Relaxed structures: C18H12CuS12

Biaxial strain was applied to C18H12CuS12 in the (010) plane. Positive strain is tensile. The atoms and the rest of the lattice relaxed, so that the only stress is the imposed one.

C18H12CuS12 (P-1), relaxed in r2SCAN+rVV10:
{"group": "P-1", "cell": {"a": 6.352, "b": 7.239, "c": 12.018, "alpha": 89.6, "beta": 83.0, "gamma": 76.21}, "sites": [["C", "2i", 0.1023, 0.8859, 0.7473], ["C", "2i", 0.1034, 0.4182, 0.818], ["C", "2i", 0.2314, 0.4585, 0.9141], ["C", "2i", 0.2784, 0.3688, 0.7209], ["C", "2i", 0.3056, 0.8875, 0.7765], ["C", "2i", 0.3699, 0.7851, 0.567], ["C", "2i", 0.4613, 0.7259, 0.4597], ["C", "2i", 0.4769, 0.4231, 0.8672], ["C", "2i", 0.4778, 0.3696, 0.7479], ["Cu", "1a", 0, 0, 0], ["H", "2i", 0.0258, 0.4577, 0.1982], ["H", "2i", 0.0258, 0.2996, 0.8371], ["H", "2i", 0.1696, 0.6056, 0.9445], ["H", "2i", 0.2107, 0.3656, 0.9844], ["H", "2i", 0.4208, 0.6912, 0.0895], ["H", "2i", 0.4603, 0.4494, 0.1251], ["S", "2i", 0.0922, 0.8258, 0.609], ["S", "2i", 0.1314, 0.0589, 0.1594], ["S", "2i", 0.2597, 0.311, 0.5838], ["S", "2i", 0.3046, 0.689, 0.3566], ["S", "2i", 0.3454, 0.9458, 0.9087], ["S", "2i", 0.4767, 0.1729, 0.3301]]}

C18H12CuS12 (P-1), -0.75% biaxial strain in the (010) plane, relaxed in r2SCAN+D3(BJ):
{"group": "P-1", "cell": {"a": 6.316, "b": 7.291, "c": 11.938, "alpha": 88.91, "beta": 83.0, "gamma": 76.47}, "sites": [["C", "2i", 0.1017, 0.8855, 0.747], ["C", "2i", 0.1024, 0.4191, 0.8191], ["C", "2i", 0.2317, 0.4582, 0.9154], ["C", "2i", 0.2777, 0.3698, 0.7217], ["C", "2i", 0.306, 0.8875, 0.7763], ["C", "2i", 0.3699, 0.785, 0.5665], ["C", "2i", 0.4614, 0.7252, 0.4592], ["C", "2i", 0.4779, 0.4244, 0.8681], ["C", "2i", 0.4782, 0.371, 0.7485], ["Cu", "1a", 0, 0, 0], ["H", "2i", 0.023, 0.3021, 0.839], ["H", "2i", 0.026, 0.4575, 0.1981], ["H", "2i", 0.1702, 0.6033, 0.9456], ["H", "2i", 0.2114, 0.3649, 0.9862], ["H", "2i", 0.4193, 0.6883, 0.0875], ["H", "2i", 0.4591, 0.4489, 0.1255], ["S", "2i", 0.0911, 0.8255, 0.6085], ["S", "2i", 0.1326, 0.0599, 0.1594], ["S", "2i", 0.2584, 0.3118, 0.5843], ["S", "2i", 0.3037, 0.6873, 0.3562], ["S", "2i", 0.3462, 0.9453, 0.9087], ["S", "2i", 0.4755, 0.1729, 0.3304]]}

C18H12CuS12 (P-1), -0.75% biaxial strain in the (010) plane, relaxed in rVV10:
{"group": "P-1", "cell": {"a": 6.299, "b": 7.337, "c": 12.042, "alpha": 88.91, "beta": 83.5, "gamma": 76.57}, "sites": [["C", "2i", 0.1007, 0.4192, 0.8177], ["C", "2i", 0.1015, 0.8863, 0.7458], ["C", "2i", 0.2322, 0.4566, 0.9145], ["C", "2i", 0.2768, 0.3701, 0.721], ["C", "2i", 0.3078, 0.8872, 0.7756], ["C", "2i", 0.3701, 0.7861, 0.5656], ["C", "2i", 0.4611, 0.7262, 0.459], ["C", "2i", 0.479, 0.371, 0.7484], ["C", "2i", 0.4799, 0.424, 0.8676], ["Cu", "1a", 0, 0, 0], ["H", "2i", 0.0196, 0.3026, 0.8372], ["H", "2i", 0.0281, 0.4566, 0.1993], ["H", "2i", 0.1703, 0.6009, 0.9456], ["H", "2i", 0.2127, 0.3616, 0.9844], ["H", "2i", 0.4156, 0.6884, 0.0879], ["H", "2i", 0.4571, 0.4488, 0.1256], ["S", "2i", 0.0883, 0.8278, 0.607], ["S", "2i", 0.1354, 0.0596, 0.1618], ["S", "2i", 0.2553, 0.3121, 0.5836], ["S", "2i", 0.3008, 0.688, 0.3554], ["S", "2i", 0.3518, 0.9425, 0.9082], ["S", "2i", 0.4718, 0.173, 0.3308]]}

C18H12CuS12 (P-1), -0.75% biaxial strain in the (010) plane, relaxed in r2SCAN+rVV10:
{"group": "P-1", "cell": {"a": 6.306, "b": 7.265, "c": 11.926, "alpha": 88.73, "beta": 83.03, "gamma": 76.68}, "sites": [["C", "2i", 0.1016, 0.8855, 0.7468], ["C", "2i", 0.1023, 0.4188, 0.8189], ["C", "2i", 0.2318, 0.4589, 0.9153], ["C", "2i", 0.2778, 0.3698, 0.7215], ["C", "2i", 0.3061, 0.8883, 0.7761], ["C", "2i", 0.3698, 0.7849, 0.5665], ["C", "2i", 0.4612, 0.7249, 0.4592], ["C", "2i", 0.4783, 0.425, 0.8681], ["C", "2i", 0.4785, 0.3715, 0.7485], ["Cu", "1a", 0, 0, 0], ["H", "2i", 0.0227, 0.3009, 0.8392], ["H", "2i", 0.0265, 0.4578, 0.1987], ["H", "2i", 0.1705, 0.6047, 0.9449], ["H", "2i", 0.2108, 0.3657, 0.9866], ["H", "2i", 0.4192, 0.6883, 0.0872], ["H", "2i", 0.4578, 0.4478, 0.1256], ["S", "2i", 0.0907, 0.8248, 0.6083], ["S", "2i", 0.133, 0.0601, 0.1596], ["S", "2i", 0.2584, 0.3113, 0.5841], ["S", "2i", 0.3032, 0.6864, 0.3562], ["S", "2i", 0.3463, 0.947, 0.9086], ["S", "2i", 0.4753, 0.1719, 0.3305]]}

C18H12CuS12 (P-1), -0.75% biaxial strain in the (010) plane, relaxed in HSE06+D3(BJ):
{"group": "P-1", "cell": {"a": 6.261, "b": 7.221, "c": 11.937, "alpha": 89.26, "beta": 83.19, "gamma": 76.21}, "sites": [["C", "2i", 0.1009, 0.4191, 0.8186], ["C", "2i", 0.102, 0.8859, 0.7467], ["C", "2i", 0.2317, 0.457, 0.9145], ["C", "2i", 0.2763, 0.3705, 0.7209], ["C", "2i", 0.3072, 0.8861, 0.7761], ["C", "2i", 0.3709, 0.7847, 0.5669], ["C", "2i", 0.4627, 0.7241, 0.4597], ["C", "2i", 0.4782, 0.3703, 0.7477], ["C", "2i", 0.4786, 0.4224, 0.8674], ["Cu", "1a", 0, 0, 0], ["H", "2i", 0.0219, 0.3007, 0.8375], ["H", "2i", 0.0295, 0.4561, 0.1973], ["H", "2i", 0.17, 0.6035, 0.9453], ["H", "2i", 0.2117, 0.3631, 0.9849], ["H", "2i", 0.4173, 0.6923, 0.0893], ["H", "2i", 0.4581, 0.4501, 0.1251], ["S", "2i", 0.0907, 0.8275, 0.6083], ["S", "2i", 0.134, 0.0585, 0.1595], ["S", "2i", 0.2557, 0.3145, 0.5834], ["S", "2i", 0.3032, 0.6878, 0.357], ["S", "2i", 0.3491, 0.9427, 0.9089], ["S", "2i", 0.4736, 0.1746, 0.33]]}

C18H12CuS12 (P-1), +0.75% biaxial strain in the (010) plane, relaxed in r2SCAN+D3(BJ):
{"group": "P-1", "cell": {"a": 6.411, "b": 7.248, "c": 12.119, "alpha": 90.71, "beta": 97.0, "gamma": 104.4}, "sites": [["C", "2i", 0.1032, 0.1138, 0.2522], ["C", "2i", 0.1048, 0.582, 0.1829], ["C", "2i", 0.2309, 0.5421, 0.087], ["C", "2i", 0.279, 0.6319, 0.2798], ["C", "2i", 0.3049, 0.1133, 0.223], ["C", "2i", 0.3703, 0.2147, 0.4324], ["C", "2i", 0.4616, 0.2732, 0.5398], ["C", "2i", 0.4749, 0.579, 0.1338], ["C", "2i", 0.4767, 0.6322, 0.2529], ["Cu", "1a", 0, 0, 0], ["H", "2i", 0.0243, 0.5426, 0.8026], ["H", "2i", 0.0292, 0.7002, 0.1655], ["H", "2i", 0.1685, 0.3946, 0.0555], ["H", "2i", 0.2107, 0.6344, 0.0185], ["H", "2i", 0.423, 0.3061, 0.9077], ["H", "2i", 0.4641, 0.548, 0.8755], ["S", "2i", 0.0945, 0.1732, 0.3902], ["S", "2i", 0.1294, 0.9423, 0.8408], ["S", "2i", 0.2612, 0.6886, 0.4166], ["S", "2i", 0.3069, 0.3086, 0.6427], ["S", "2i", 0.3438, 0.0556, 0.0913], ["S", "2i", 0.4786, 0.8257, 0.6706]]}

C18H12CuS12 (P-1), +0.75% biaxial strain in the (010) plane, relaxed in rVV10:
{"group": "P-1", "cell": {"a": 6.395, "b": 7.285, "c": 12.224, "alpha": 90.94, "beta": 96.51, "gamma": 104.37}, "sites": [["C", "2i", 0.1022, 0.5815, 0.1835], ["C", "2i", 0.1033, 0.1126, 0.2535], ["C", "2i", 0.2306, 0.5435, 0.0871], ["C", "2i", 0.2772, 0.6314, 0.2797], ["C", "2i", 0.307, 0.1135, 0.2238], ["C", "2i", 0.3709, 0.2136, 0.4337], ["C", "2i", 0.4619, 0.2723, 0.5404], ["C", "2i", 0.4761, 0.5793, 0.1335], ["C", "2i", 0.4767, 0.6321, 0.2524], ["Cu", "1a", 0, 0, 0], ["H", "2i", 0.0248, 0.6992, 0.1669], ["H", "2i", 0.0274, 0.5443, 0.8025], ["H", "2i", 0.1676, 0.3966, 0.0542], ["H", "2i", 0.2115, 0.6379, 0.0198], ["H", "2i", 0.42, 0.3059, 0.9078], ["H", "2i", 0.4632, 0.5484, 0.8763], ["S", "2i", 0.092, 0.1704, 0.3919], ["S", "2i", 0.1321, 0.9435, 0.8384], ["S", "2i", 0.2575, 0.688, 0.4168], ["S", "2i", 0.3046, 0.3076, 0.644], ["S", "2i", 0.3498, 0.0583, 0.0919], ["S", "2i", 0.4745, 0.8252, 0.67]]}

C18H12CuS12 (P-1), +0.75% biaxial strain in the (010) plane, relaxed in r2SCAN+rVV10:
{"group": "P-1", "cell": {"a": 6.402, "b": 7.221, "c": 12.106, "alpha": 90.52, "beta": 96.98, "gamma": 104.14}, "sites": [["C", "2i", 0.103, 0.114, 0.2523], ["C", "2i", 0.105, 0.5827, 0.183], ["C", "2i", 0.2312, 0.5415, 0.0872], ["C", "2i", 0.2794, 0.6322, 0.2798], ["C", "2i", 0.3048, 0.1128, 0.2231], ["C", "2i", 0.3698, 0.2149, 0.4324], ["C", "2i", 0.4611, 0.2734, 0.5398], ["C", "2i", 0.4755, 0.5785, 0.1337], ["C", "2i", 0.4772, 0.6319, 0.2529], ["Cu", "1a", 0, 0, 0], ["H", "2i", 0.0246, 0.5417, 0.802], ["H", "2i", 0.0295, 0.702, 0.1653], ["H", "2i", 0.1691, 0.3932, 0.0564], ["H", "2i", 0.2102, 0.6335, 0.0179], ["H", "2i", 0.4229, 0.3061, 0.9082], ["H", "2i", 0.4626, 0.549, 0.8754], ["S", "2i", 0.0939, 0.174, 0.3903], ["S", "2i", 0.1298, 0.9419, 0.8407], ["S", "2i", 0.2616, 0.6895, 0.4168], ["S", "2i", 0.3062, 0.3095, 0.6428], ["S", "2i", 0.3438, 0.0543, 0.0913], ["S", "2i", 0.4786, 0.8266, 0.6705]]}

C18H12CuS12 (P-1), +0.75% biaxial strain in the (010) plane, relaxed in HSE06+D3(BJ):
{"group": "P-1", "cell": {"a": 6.356, "b": 7.184, "c": 12.119, "alpha": 91.24, "beta": 96.81, "gamma": 104.56}, "sites": [["C", "2i", 0.1032, 0.5828, 0.1828], ["C", "2i", 0.1039, 0.1145, 0.2526], ["C", "2i", 0.2307, 0.5432, 0.0875], ["C", "2i", 0.2774, 0.6317, 0.2801], ["C", "2i", 0.3063, 0.1152, 0.2233], ["C", "2i", 0.3714, 0.2155, 0.4323], ["C", "2i", 0.4631, 0.2747, 0.5396], ["C", "2i", 0.4753, 0.5808, 0.1341], ["C", "2i", 0.4764, 0.6327, 0.2533], ["Cu", "1a", 0, 0, 0], ["H", "2i", 0.0282, 0.5429, 0.8041], ["H", "2i", 0.0285, 0.7027, 0.1666], ["H", "2i", 0.168, 0.3943, 0.0554], ["H", "2i", 0.2107, 0.6357, 0.0193], ["H", "2i", 0.4213, 0.3024, 0.9062], ["H", "2i", 0.4634, 0.547, 0.8765], ["S", "2i", 0.0945, 0.1727, 0.3904], ["S", "2i", 0.1305, 0.9423, 0.8407], ["S", "2i", 0.2586, 0.6864, 0.4171], ["S", "2i", 0.3068, 0.3091, 0.6422], ["S", "2i", 0.3468, 0.0583, 0.0912], ["S", "2i", 0.4766, 0.8237, 0.6707]]}

C18H12CuS12 (P-1), +1.5% biaxial strain in the (010) plane, relaxed in r2SCAN+D3(BJ):
{"group": "P-1", "cell": {"a": 6.459, "b": 7.235, "c": 12.207, "alpha": 91.67, "beta": 97.0, "gamma": 104.72}, "sites": [["C", "2i", 0.1039, 0.1138, 0.2519], ["C", "2i", 0.1061, 0.5831, 0.1837], ["C", "2i", 0.2304, 0.5423, 0.0881], ["C", "2i", 0.2797, 0.6331, 0.2803], ["C", "2i", 0.3042, 0.1137, 0.2228], ["C", "2i", 0.3703, 0.2147, 0.432], ["C", "2i", 0.4615, 0.2724, 0.5394], ["C", "2i", 0.4732, 0.5803, 0.1346], ["C", "2i", 0.4759, 0.6336, 0.2535], ["Cu", "1a", 0, 0, 0], ["H", "2i", 0.0234, 0.5418, 0.803], ["H", "2i", 0.0324, 0.7019, 0.1676], ["H", "2i", 0.1674, 0.3937, 0.0559], ["H", "2i", 0.2102, 0.6339, 0.0206], ["H", "2i", 0.4251, 0.304, 0.9055], ["H", "2i", 0.4668, 0.5469, 0.8761], ["S", "2i", 0.0961, 0.1732, 0.3896], ["S", "2i", 0.1278, 0.9429, 0.8409], ["S", "2i", 0.263, 0.6896, 0.417], ["S", "2i", 0.3085, 0.3071, 0.6423], ["S", "2i", 0.3425, 0.056, 0.0913], ["S", "2i", 0.4803, 0.8251, 0.6709]]}

C18H12CuS12 (P-1), +1.5% biaxial strain in the (010) plane, relaxed in rVV10:
{"group": "P-1", "cell": {"a": 6.442, "b": 7.269, "c": 12.314, "alpha": 91.97, "beta": 96.51, "gamma": 104.75}, "sites": [["C", "2i", 0.1028, 0.5818, 0.1841], ["C", "2i", 0.1042, 0.1122, 0.2533], ["C", "2i", 0.2294, 0.5432, 0.088], ["C", "2i", 0.2773, 0.6321, 0.2802], ["C", "2i", 0.3065, 0.1135, 0.2236], ["C", "2i", 0.3713, 0.2134, 0.4334], ["C", "2i", 0.4623, 0.2715, 0.5401], ["C", "2i", 0.4738, 0.5806, 0.1341], ["C", "2i", 0.4754, 0.6334, 0.2529], ["Cu", "1a", 0, 0, 0], ["H", "2i", 0.0271, 0.7, 0.169], ["H", "2i", 0.0271, 0.5447, 0.8031], ["H", "2i", 0.166, 0.3951, 0.0543], ["H", "2i", 0.2102, 0.637, 0.0218], ["H", "2i", 0.4227, 0.3035, 0.9057], ["H", "2i", 0.4663, 0.5472, 0.8773], ["S", "2i", 0.094, 0.1701, 0.3914], ["S", "2i", 0.1305, 0.9447, 0.8384], ["S", "2i", 0.2586, 0.6884, 0.417], ["S", "2i", 0.3067, 0.3059, 0.6437], ["S", "2i", 0.3486, 0.0582, 0.092], ["S", "2i", 0.4758, 0.8246, 0.6703]]}

C18H12CuS12 (P-1), +1.5% biaxial strain in the (010) plane, relaxed in r2SCAN+rVV10:
{"group": "P-1", "cell": {"a": 6.449, "b": 7.209, "c": 12.194, "alpha": 91.41, "beta": 96.99, "gamma": 104.52}, "sites": [["C", "2i", 0.1037, 0.1139, 0.252], ["C", "2i", 0.1061, 0.5835, 0.184], ["C", "2i", 0.2305, 0.5415, 0.0884], ["C", "2i", 0.28, 0.6332, 0.2806], ["C", "2i", 0.3042, 0.1132, 0.2228], ["C", "2i", 0.3699, 0.2147, 0.4319], ["C", "2i", 0.4612, 0.2726, 0.5393], ["C", "2i", 0.4738, 0.5801, 0.1346], ["C", "2i", 0.4763, 0.6333, 0.2536], ["Cu", "1a", 0, 0, 0], ["H", "2i", 0.0239, 0.5413, 0.8022], ["H", "2i", 0.0325, 0.7034, 0.1675], ["H", "2i", 0.168, 0.3921, 0.0571], ["H", "2i", 0.2094, 0.6327, 0.0201], ["H", "2i", 0.4252, 0.3035, 0.9059], ["H", "2i", 0.4651, 0.5474, 0.8759], ["S", "2i", 0.0955, 0.1737, 0.3897], ["S", "2i", 0.1282, 0.9427, 0.8409], ["S", "2i", 0.2631, 0.69, 0.4172], ["S", "2i", 0.3079, 0.3077, 0.6423], ["S", "2i", 0.3426, 0.0547, 0.0914], ["S", "2i", 0.4802, 0.826, 0.6709]]}

C18H12CuS12 (P-1), +1.5% biaxial strain in the (010) plane, relaxed in HSE06+D3(BJ):
{"group": "P-1", "cell": {"a": 6.403, "b": 7.174, "c": 12.208, "alpha": 92.17, "beta": 96.81, "gamma": 104.88}, "sites": [["C", "2i", 0.1043, 0.5836, 0.1839], ["C", "2i", 0.1048, 0.1145, 0.2522], ["C", "2i", 0.2302, 0.543, 0.0888], ["C", "2i", 0.278, 0.6325, 0.2808], ["C", "2i", 0.3058, 0.1154, 0.223], ["C", "2i", 0.3717, 0.2156, 0.4318], ["C", "2i", 0.4634, 0.2742, 0.5391], ["C", "2i", 0.4736, 0.582, 0.1351], ["C", "2i", 0.4755, 0.6338, 0.2542], ["Cu", "1a", 0, 0, 0], ["H", "2i", 0.0273, 0.5426, 0.8042], ["H", "2i", 0.0316, 0.704, 0.1689], ["H", "2i", 0.1671, 0.3931, 0.0562], ["H", "2i", 0.2101, 0.6347, 0.0216], ["H", "2i", 0.4235, 0.3001, 0.9036], ["H", "2i", 0.4658, 0.5457, 0.8769], ["S", "2i", 0.0965, 0.1732, 0.3897], ["S", "2i", 0.1287, 0.9426, 0.8408], ["S", "2i", 0.26, 0.6869, 0.4175], ["S", "2i", 0.3087, 0.308, 0.6415], ["S", "2i", 0.3455, 0.0581, 0.0913], ["S", "2i", 0.478, 0.8231, 0.6711]]}

C18H12CuS12 (P-1), +1.5% biaxial strain in the (010) plane, other dimensions held, relaxed in r2SCAN+D3(BJ):
{"group": "P-1", "cell": {"a": 6.459, "b": 7.274, "c": 12.209, "alpha": 89.84, "beta": 83.0, "gamma": 75.81}, "sites": [["C", "2i", 0.1028, 0.8851, 0.7496], ["C", "2i", 0.1085, 0.4123, 0.8089], ["C", "2i", 0.2322, 0.4528, 0.9043], ["C", "2i", 0.2822, 0.3636, 0.7135], ["C", "2i", 0.3032, 0.8851, 0.7788], ["C", "2i", 0.3679, 0.7862, 0.571], ["C", "2i", 0.4588, 0.7295, 0.4647], ["C", "2i", 0.475, 0.4145, 0.8593], ["C", "2i", 0.478, 0.3631, 0.741], ["Cu", "1a", 0, 0, 0], ["H", "2i", 0.0194, 0.4643, 0.2069], ["H", "2i", 0.0336, 0.2941, 0.8267], ["H", "2i", 0.1714, 0.5998, 0.9334], ["H", "2i", 0.2094, 0.3621, 0.9736], ["H", "2i", 0.4263, 0.7011, 0.0986], ["H", "2i", 0.4622, 0.4603, 0.1314], ["S", "2i", 0.0942, 0.8277, 0.6127], ["S", "2i", 0.1274, 0.0603, 0.1583], ["S", "2i", 0.2659, 0.3082, 0.5777], ["S", "2i", 0.3065, 0.6954, 0.3617], ["S", "2i", 0.3422, 0.9403, 0.9094], ["S", "2i", 0.4823, 0.1742, 0.3266]]}

C18H12CuS12 (P-1), +1.5% biaxial strain in the (010) plane, other dimensions held, relaxed in rVV10:
{"group": "P-1", "cell": {"a": 6.442, "b": 7.312, "c": 12.315, "alpha": 89.94, "beta": 83.49, "gamma": 75.87}, "sites": [["C", "2i", 0.103, 0.8863, 0.7483], ["C", "2i", 0.1076, 0.4134, 0.8085], ["C", "2i", 0.234, 0.4511, 0.9044], ["C", "2i", 0.2818, 0.3645, 0.7137], ["C", "2i", 0.3054, 0.8852, 0.7779], ["C", "2i", 0.3683, 0.7874, 0.5697], ["C", "2i", 0.4585, 0.7303, 0.4641], ["C", "2i", 0.4781, 0.4147, 0.8593], ["C", "2i", 0.4795, 0.3634, 0.7414], ["Cu", "1a", 0, 0, 0], ["H", "2i", 0.0205, 0.4618, 0.2068], ["H", "2i", 0.0303, 0.2958, 0.8257], ["H", "2i", 0.1724, 0.5972, 0.9354], ["H", "2i", 0.213, 0.3575, 0.9722], ["H", "2i", 0.4206, 0.7004, 0.0985], ["H", "2i", 0.4597, 0.459, 0.1312], ["S", "2i", 0.0916, 0.8304, 0.6111], ["S", "2i", 0.13, 0.0594, 0.1607], ["S", "2i", 0.2628, 0.3091, 0.5779], ["S", "2i", 0.3031, 0.6961, 0.3607], ["S", "2i", 0.3483, 0.9379, 0.9087], ["S", "2i", 0.4784, 0.1744, 0.3273]]}

C18H12CuS12 (P-1), +1.5% biaxial strain in the (010) plane, other dimensions held, relaxed in r2SCAN+rVV10:
{"group": "P-1", "cell": {"a": 6.449, "b": 7.248, "c": 12.196, "alpha": 89.64, "beta": 83.02, "gamma": 75.96}, "sites": [["C", "2i", 0.1027, 0.8849, 0.7495], ["C", "2i", 0.1088, 0.412, 0.809], ["C", "2i", 0.2327, 0.4535, 0.9043], ["C", "2i", 0.2826, 0.3636, 0.7136], ["C", "2i", 0.3033, 0.8857, 0.7786], ["C", "2i", 0.3677, 0.786, 0.5709], ["C", "2i", 0.4585, 0.7292, 0.4646], ["C", "2i", 0.4758, 0.415, 0.8594], ["C", "2i", 0.4786, 0.3636, 0.7411], ["Cu", "1a", 0, 0, 0], ["H", "2i", 0.0198, 0.4646, 0.2071], ["H", "2i", 0.034, 0.2927, 0.8273], ["H", "2i", 0.1722, 0.6014, 0.9328], ["H", "2i", 0.2095, 0.3631, 0.9743], ["H", "2i", 0.4256, 0.7012, 0.0981], ["H", "2i", 0.4605, 0.4593, 0.1314], ["S", "2i", 0.0937, 0.8269, 0.6125], ["S", "2i", 0.1278, 0.0607, 0.1583], ["S", "2i", 0.266, 0.3077, 0.5779], ["S", "2i", 0.3057, 0.6946, 0.3616], ["S", "2i", 0.3425, 0.9417, 0.9093], ["S", "2i", 0.4821, 0.1733, 0.3269]]}

C18H12CuS12 (P-1), +1.5% biaxial strain in the (010) plane, other dimensions held, relaxed in HSE06+D3(BJ):
{"group": "P-1", "cell": {"a": 6.403, "b": 7.21, "c": 12.208, "alpha": 90.16, "beta": 96.81, "gamma": 104.51}, "sites": [["C", "2i", 0.1036, 0.1152, 0.2507], ["C", "2i", 0.107, 0.5878, 0.1914], ["C", "2i", 0.2322, 0.5483, 0.0965], ["C", "2i", 0.2808, 0.6355, 0.2871], ["C", "2i", 0.3048, 0.1167, 0.2216], ["C", "2i", 0.3691, 0.2143, 0.4288], ["C", "2i", 0.4603, 0.2719, 0.535], ["C", "2i", 0.4757, 0.5873, 0.1414], ["C", "2i", 0.4779, 0.6372, 0.2598], ["Cu", "1a", 0, 0, 0], ["H", "2i", 0.0234, 0.5371, 0.7941], ["H", "2i", 0.0329, 0.7075, 0.1745], ["H", "2i", 0.1709, 0.3998, 0.0669], ["H", "2i", 0.21, 0.6394, 0.0275], ["H", "2i", 0.4239, 0.2949, 0.8996], ["H", "2i", 0.4612, 0.5385, 0.869], ["S", "2i", 0.094, 0.171, 0.3874], ["S", "2i", 0.1284, 0.94, 0.8417], ["S", "2i", 0.2631, 0.6889, 0.4229], ["S", "2i", 0.3061, 0.3046, 0.6374], ["S", "2i", 0.3454, 0.0627, 0.0906], ["S", "2i", 0.4801, 0.8239, 0.6735]]}
